SrCa2AuN (P4/mmm)

This crystal was derived from SrCa2AgN (P4/mmm) by replacing Ag by Au.

How was it computed?
Structure relaxed by r2SCAN in our DFT code. Relaxed separately: PBEsol (our DFT code).

Computing times, on virtual CPUs of a shared Intel Xeon server
Method | k-points | One run
r2SCAN (our DFT code) | 8×8×7 | 90 s on 1 CPU
PBEsol (our DFT code) | 8×8×7 | 52 s on 1 CPU
LAK (VASP) | 8×8×7 | not given
MN12-L (VASP) | 8×8×7 | not given
HSE06 (our DFT code) | 7×7×6 | 69 s on 4 CPUs
One run is the wall time to compute the 5-atom cell from scratch, at fixed geometry with those k-points, plus any analysis of its bands, orbitals and charges, which differs between methods.

A machine-learned potential finds that this structure, once disturbed, distorts and gains at least 6 meV per atom. The plasma energy is the unscreened one, from the bands' slopes on the Fermi surface, which was sampled on a fine grid of its own, and not on the k-mesh. It is not the plasmon's energy, which is shifted by transitions between bands. Among metals that have been measured, Drude fits to optical data mostly come within 10% of such values for simple and noble metals. They are up to about 40% lower for transition metals and their compounds, and lower still for strongly correlated ones. The mean over directions is a root mean square. Spin-orbit coupling can matter with Au: in tests on metals with 5d elements, it lowered the plasma energy by 5% typically and 17% at most. The product ρλ of resistivity and mean free path follows from the Fermi surface alone, which was sampled on a fine grid of its own, and not on the k-mesh. It assumes one mean free path λ for all electrons, and gives neither ρ nor λ by itself. The smaller it is, the less resistivity a thin film's or wire's surfaces add. As a guide to real films it is rough: among metals that have been measured, fits to resistivity against thickness match it for some, and are larger for most, at times tenfold. The mean over directions is a harmonic one. Spin-orbit coupling can matter with Au: in tests on W and Pt, it raised ρλ by 10 to 25%.

Where are the atoms?
The crystal is tetragonal (P4/mmm). Its primitive cell in extended XYZ format, in Å:
5
Lattice="4.7855 0 0 0 4.7855 0 0 0 5.2272" pbc="T T T"
N 0 0 2.614
Ca 0 2.393 2.614
Ca 2.393 0 2.614
Sr 0 0 0
Au 2.393 2.393 0

What is known of its stability?
At 0 K, PBEsol finds no imaginary vibration at the zone centre, though the machine-learned potential PET-OMAD-S finds it unstable, with imaginary vibration in a supercell of 40 atoms (down to 53i cm⁻¹).

What does the calculation predict?
Property | Method and value
Formation energy (eV/atom) | r2SCAN gives −0.775, PBEsol gives −0.709
Volume per atom (Å³) | r2SCAN gives 23.94, PBEsol gives 23.30
Drude plasma energy (mean over directions), in eV | r2SCAN gives 3.33, PBEsol gives 3.23
Resistivity times mean free path, ρλ (mean over directions), in 10⁻¹⁶ Ω m² | r2SCAN gives 22.9, PBEsol gives 23.0

It has no band gap in r2SCAN. It has none in HSE06 either.